Relaxed structures: Y4TaN5

Films of Y4TaN5 with (110) faces were cut to different thicknesses. Each has the bulk's composition, and bare surfaces. Indices refer to the conventional cell of the ordered crystal (I4). The in-plane lattice was held at the bulk's, and all atoms relaxed.

Y4TaN5 (I4), relaxed in PBEsol:
{"group": "I4", "cell": {"a": 7.452, "c": 4.803}, "sites": [["N", "2a", 0, 0, 0.044], ["N", "8c", 0.093, 0.2773, 0.4973], ["Ta", "2a", 0, 0, 0.4664], ["Y", "8c", 0.1006, 0.301, 0.0003]]}

The (110) surface of Y4TaN5 (I4), 5.3 Å film, relaxed in r2SCAN:
10
Lattice="4.8609 0 0 -2.4304 5.306 0 0 0 17.2319" pbc="T T F"
Y 0.021 4.136 6.591
N 2.401 4.324 6.85
Y 2.435 2.132 7.527
N 0.02 2.188 7.636
Ta 0.09 0 8.616
N 2.306 0 8.616
N 2.451 3.118 9.596
Y 0.004 3.174 9.705
N -0.03 0.982 10.382
Y 2.451 1.17 10.641

The (110) surface of Y4TaN5 (I4), 5.3 Å film, relaxed in PBEsol:
10
Lattice="4.8034 0 0 -2.4017 5.2693 0 0 0 17.2319" pbc="T T F"
Y 0.006 4.11 6.608
N 2.393 4.295 6.84
Y 2.403 2.108 7.535
N 0.007 2.167 7.645
Ta 0.034 0 8.616
N 2.354 0 8.616
N 2.409 3.102 9.587
Y 0.001 3.161 9.697
N -0.009 0.975 10.392
Y 2.407 1.159 10.623

The (110) surface of Y4TaN5 (I4), 10.5 Å film, relaxed in r2SCAN:
20
Lattice="4.8609 0 0 -2.4304 5.306 0 0 0 22.5012" pbc="T T F"
Y 0.022 4.089 6.551
N 2.362 4.319 6.811
N 0.043 2.075 7.606
Y 2.441 2.172 7.619
Ta 0.161 0.051 8.496
N -0.216 5.285 8.482
N 2.457 3.291 9.595
Y -0.004 3.201 9.705
N 0.014 0.999 10.579
Y 2.437 1.053 10.734
Y 2.437 4.253 11.767
N 0.014 4.308 11.922
Y -0.004 2.105 12.796
N 2.457 2.015 12.907
N 4.645 0.021 14.019
Ta 0.161 5.255 14.005
Y 2.441 3.134 14.882
N 0.043 3.231 14.895
N 2.362 0.987 15.69
Y 0.022 1.217 15.95

The (110) surface of Y4TaN5 (I4), 10.5 Å film, relaxed in PBEsol:
20
Lattice="4.8034 0 0 -2.4017 5.2693 0 0 0 22.5012" pbc="T T F"
Y 0.01 4.071 6.612
N 2.358 4.284 6.813
N 0.036 2.068 7.619
Y 2.409 2.158 7.655
Ta 0.13 0.048 8.538
N -0.177 5.247 8.517
N 2.422 3.274 9.601
Y -0.004 3.187 9.722
N 0.012 0.987 10.579
Y 2.406 1.048 10.731
Y 2.406 4.221 11.77
N 0.012 4.282 11.922
Y -0.004 2.082 12.779
N 2.422 1.995 12.901
N 4.626 0.022 13.985
Ta 0.13 5.222 13.964
Y 2.409 3.111 14.846
N 0.036 3.201 14.883
N 2.358 0.985 15.689
Y 0.01 1.198 15.889

The (110) surface of Y4TaN5 (I4), 15.8 Å film, relaxed in r2SCAN:
30
Lattice="4.8609 0 0 -2.4304 5.306 0 0 0 27.7705" pbc="T T F"
Y 0.026 4.092 6.531
N 2.355 4.322 6.8
N 0.045 2.079 7.601
Y 2.442 2.172 7.594
Ta 0.166 0.056 8.476
N -0.22 5.286 8.467
N 2.463 3.289 9.572
Y -0.005 3.196 9.698
N 0.007 0.991 10.552
Y 2.433 1.061 10.715
Y 2.428 4.254 11.75
N 0.019 4.324 11.911
Y -0.002 2.133 12.837
N 2.444 1.964 12.897
Ta 2.606 0 13.885
N 4.636 0 13.885
Y 2.428 3.173 14.934
N 0.013 3.343 14.873
N 2.45 0.982 15.86
Y -0.003 1.052 16.021
Y 0.003 4.245 17.056
N 2.438 4.315 17.219
Y 2.426 2.11 18.072
N 0.033 2.017 18.198
N 2.21 0.02 19.304
Ta -2.265 5.25 19.295
Y 0.012 3.134 20.177
N 2.476 3.227 20.17
N -0.075 0.984 20.971
Y 2.457 1.214 21.24

The (110) surface of Y4TaN5 (I4), 15.8 Å film, relaxed in PBEsol:
30
Lattice="4.8034 0 0 -2.4017 5.2693 0 0 0 27.7705" pbc="T T F"
Y 0.014 4.075 6.609
N 2.353 4.286 6.815
N 0.038 2.069 7.627
Y 2.41 2.158 7.648
Ta 0.135 0.052 8.532
N -0.182 5.249 8.518
N 2.426 3.273 9.596
Y -0.004 3.181 9.729
N 0.008 0.983 10.574
Y 2.404 1.055 10.73
Y 2.399 4.222 11.77
N 0.016 4.295 11.923
Y -0.001 2.113 12.84
N 2.413 1.953 12.906
Ta 2.551 0 13.885
N 4.607 0 13.885
Y 2.4 3.157 14.931
N 0.012 3.316 14.865
N 2.418 0.974 15.847
Y -0.002 1.048 16
Y 0.002 4.214 17.041
N 2.409 4.287 17.196
Y 2.398 2.088 18.041
N 0.024 1.997 18.174
Ta -2.267 5.218 19.238
N 2.219 0.02 19.252
Y 0.008 3.112 20.122
N 2.44 3.2 20.143
N -0.048 0.984 20.955
Y 2.416 1.194 21.161

The (110) surface of Y4TaN5 (I4), 21.1 Å film, relaxed in r2SCAN:
40
Lattice="4.8609 0 0 -2.4304 5.306 0 0 0 33.0398" pbc="T T F"
Y 0.026 4.091 6.514
N 2.359 4.323 6.782
N 0.048 2.079 7.579
Y 2.443 2.173 7.576
N -0.218 5.287 8.449
Ta 0.166 0.057 8.456
N 2.462 3.287 9.554
Y -0.004 3.197 9.68
N 0.008 0.992 10.533
Y 2.434 1.061 10.695
Y 2.43 4.253 11.728
N 0.022 4.322 11.896
Y -0.003 2.128 12.811
N 2.443 1.962 12.886
Ta 0.179 5.299 13.856
N 2.198 5.302 13.87
Y 2.427 3.168 14.92
N 0.013 3.343 14.851
N 2.44 0.976 15.832
Y -0.006 1.06 16
Y -0.006 4.246 17.039
N 2.44 4.33 17.207
Y 2.427 2.138 18.12
N 0.013 1.963 18.189
Ta 0.179 0.007 19.184
N 2.198 0.004 19.169
Y -0.003 3.178 20.229
N 2.443 3.344 20.154
N 0.022 0.984 21.144
Y 2.43 1.053 21.312
Y 2.434 4.245 22.345
N 0.008 4.314 22.507
Y -0.004 2.109 23.36
N 2.462 2.019 23.486
N 4.643 0.019 24.591
Ta 0.166 5.249 24.583
Y 2.443 3.133 25.464
N 0.048 3.227 25.46
N 2.359 0.983 26.257
Y 0.026 1.215 26.526

The (110) surface of Y4TaN5 (I4), 21.1 Å film, relaxed in PBEsol:
40
Lattice="4.8034 0 0 -2.4017 5.2693 0 0 0 33.0398" pbc="T T F"
Y 0.014 4.074 6.61
N 2.356 4.287 6.819
N 0.04 2.072 7.626
Y 2.41 2.158 7.649
Ta 0.135 0.055 8.531
N -0.181 5.25 8.519
N 2.426 3.271 9.597
Y -0.003 3.183 9.731
N 0.007 0.983 10.571
Y 2.405 1.055 10.73
Y 2.401 4.219 11.768
N 0.019 4.294 11.925
Y -0.002 2.108 12.834
N 2.413 1.955 12.911
Ta 0.153 5.263 13.874
N 2.198 5.266 13.889
Y 2.399 3.152 14.932
N 0.012 3.314 14.866
N 2.411 0.971 15.84
Y -0.004 1.055 15.998
Y -0.004 4.214 17.042
N 2.411 4.298 17.199
Y 2.399 2.117 18.108
N 0.012 1.955 18.174
Ta 0.153 0.006 19.166
N 2.198 0.003 19.151
N 2.413 3.314 20.129
Y -0.002 3.161 20.206
N 0.019 0.976 21.114
Y 2.401 1.05 21.272
Y 2.405 4.215 22.309
N 0.007 4.287 22.469
Y -0.003 2.087 23.309
N 2.426 1.998 23.443
N 4.623 0.02 24.521
Ta 0.135 5.215 24.509
Y 2.41 3.112 25.391
N 0.04 3.198 25.414
N 2.356 0.982 26.221
Y 0.014 1.196 26.43
